Relaxed structures: MgCd2SnO4

A uniaxial stress strained MgCd2SnO4 along [010]. Positive strain is tensile. Indices refer to the conventional cell of the ordered crystal (Amm2). The atoms and the rest of the lattice relaxed, so that the only stress is the imposed one.

MgCd2SnO4 (Amm2), relaxed in PBE+D3(BJ) (Quantum ESPRESSO):
{"group": "Amm2", "cell": {"a": 3.758, "b": 6.913, "c": 9.18}, "sites": [["Cd", "4d", 0, 0.2493, 0.341], ["Mg", "2b", 0.5, 0, 0.0928], ["O", "2a", 0, 0, 0.1812], ["O", "2a", 0, 0, 0.507], ["O", "4e", 0.5, 0.231, 0.9696], ["Sn", "2b", 0.5, 0, 0.5978]]}

MgCd2SnO4 (Amm2), -2% uniaxial strain along [010], relaxed in r2SCAN+D3(BJ) (VASP):
{"group": "Amm2", "cell": {"a": 3.739, "b": 6.755, "c": 9.302}, "sites": [["Cd", "4d", 0, 0.2475, 0.842], ["Mg", "2b", 0.5, 0, 0.0949], ["O", "2a", 0, 0, 0.1833], ["O", "2a", 0, 0, 0.5062], ["O", "4e", 0.5, 0.2291, 0.9693], ["Sn", "2b", 0.5, 0, 0.5931]]}

MgCd2SnO4 (Amm2), -2% uniaxial strain along [010], relaxed in PBE+D3(BJ) (Quantum ESPRESSO):
{"group": "Amm2", "cell": {"a": 3.779, "b": 6.776, "c": 9.224}, "sites": [["Cd", "4d", 0, 0.2467, 0.8414], ["Mg", "2b", 0.5, 0, 0.0952], ["O", "2a", 0, 0, 0.1817], ["O", "2a", 0, 0, 0.5083], ["O", "4e", 0.5, 0.2301, 0.9677], ["Sn", "2b", 0.5, 0, 0.5964]]}

MgCd2SnO4 (Amm2), -1% uniaxial strain along [010], relaxed in r2SCAN+D3(BJ) (VASP):
{"group": "Amm2", "cell": {"a": 3.728, "b": 6.824, "c": 9.282}, "sites": [["Cd", "4d", 0, 0.2495, 0.8417], ["Mg", "2b", 0.5, 0, 0.0938], ["O", "2a", 0, 0, 0.1832], ["O", "2a", 0, 0, 0.5054], ["O", "4e", 0.5, 0.2295, 0.9703], ["Sn", "2b", 0.5, 0, 0.5936]]}

MgCd2SnO4 (Amm2), -1% uniaxial strain along [010], relaxed in PBE+D3(BJ) (Quantum ESPRESSO):
{"group": "Amm2", "cell": {"a": 3.769, "b": 6.845, "c": 9.203}, "sites": [["Cd", "4d", 0, 0.2487, 0.8412], ["Mg", "2b", 0.5, 0, 0.0941], ["O", "2a", 0, 0, 0.1815], ["O", "2a", 0, 0, 0.5076], ["O", "4e", 0.5, 0.2305, 0.9687], ["Sn", "2b", 0.5, 0, 0.5971]]}

MgCd2SnO4 (Amm2), +1% uniaxial strain along [010], relaxed in r2SCAN+D3(BJ) (VASP):
{"group": "Amm2", "cell": {"a": 3.708, "b": 6.962, "c": 9.231}, "sites": [["Cd", "4d", 0, 0.2464, 0.3413], ["Mg", "2b", 0.5, 0, 0.0913], ["O", "2a", 0, 0, 0.1825], ["O", "2a", 0, 0, 0.5043], ["O", "4e", 0.5, 0.2307, 0.9721], ["Sn", "2b", 0.5, 0, 0.5951]]}

MgCd2SnO4 (Amm2), +1% uniaxial strain along [010], relaxed in PBE+D3(BJ) (Quantum ESPRESSO):
{"group": "Amm2", "cell": {"a": 3.748, "b": 6.983, "c": 9.155}, "sites": [["Cd", "4d", 0, 0.2471, 0.3408], ["Mg", "2b", 0.5, 0, 0.0915], ["O", "2a", 0, 0, 0.1808], ["O", "2a", 0, 0, 0.5065], ["O", "4e", 0.5, 0.2315, 0.9705], ["Sn", "2b", 0.5, 0, 0.5987]]}

MgCd2SnO4 (Amm2), +2% uniaxial strain along [010], relaxed in r2SCAN+D3(BJ) (VASP):
{"group": "Amm2", "cell": {"a": 3.698, "b": 7.031, "c": 9.203}, "sites": [["Cd", "4d", 0, 0.2443, 0.3411], ["Mg", "2b", 0.5, 0, 0.09], ["O", "2a", 0, 0, 0.1821], ["O", "2a", 0, 0, 0.5038], ["O", "4e", 0.5, 0.2313, 0.973], ["Sn", "2b", 0.5, 0, 0.596]]}

MgCd2SnO4 (Amm2), +2% uniaxial strain along [010], relaxed in PBE+D3(BJ) (Quantum ESPRESSO):
{"group": "Amm2", "cell": {"a": 3.74, "b": 7.052, "c": 9.125}, "sites": [["Cd", "4d", 0, 0.2449, 0.3406], ["Mg", "2b", 0.5, 0, 0.09], ["O", "2a", 0, 0, 0.1803], ["O", "2a", 0, 0, 0.5061], ["O", "4e", 0.5, 0.2321, 0.9714], ["Sn", "2b", 0.5, 0, 0.5997]]}

MgCd2SnO4 (Amm2), +2% uniaxial strain along [010], other dimensions held, relaxed in r2SCAN+D3(BJ) (VASP):
{"group": "Amm2", "cell": {"a": 3.718, "b": 7.031, "c": 9.258}, "sites": [["Cd", "4d", 0, 0.2431, 0.3419], ["Mg", "2b", 0.5, 0, 0.0896], ["O", "2a", 0, 0, 0.182], ["O", "2a", 0, 0, 0.5045], ["O", "4e", 0.5, 0.2314, 0.9725], ["Sn", "2b", 0.5, 0, 0.5953]]}

MgCd2SnO4 (Amm2), +2% uniaxial strain along [010], other dimensions held, relaxed in PBE+D3(BJ) (Quantum ESPRESSO):
{"group": "Amm2", "cell": {"a": 3.758, "b": 7.052, "c": 9.18}, "sites": [["Cd", "4d", 0, 0.2439, 0.3414], ["Mg", "2b", 0.5, 0, 0.0897], ["O", "2a", 0, 0, 0.1803], ["O", "2a", 0, 0, 0.5067], ["O", "4e", 0.5, 0.2321, 0.9709], ["Sn", "2b", 0.5, 0, 0.5988]]}
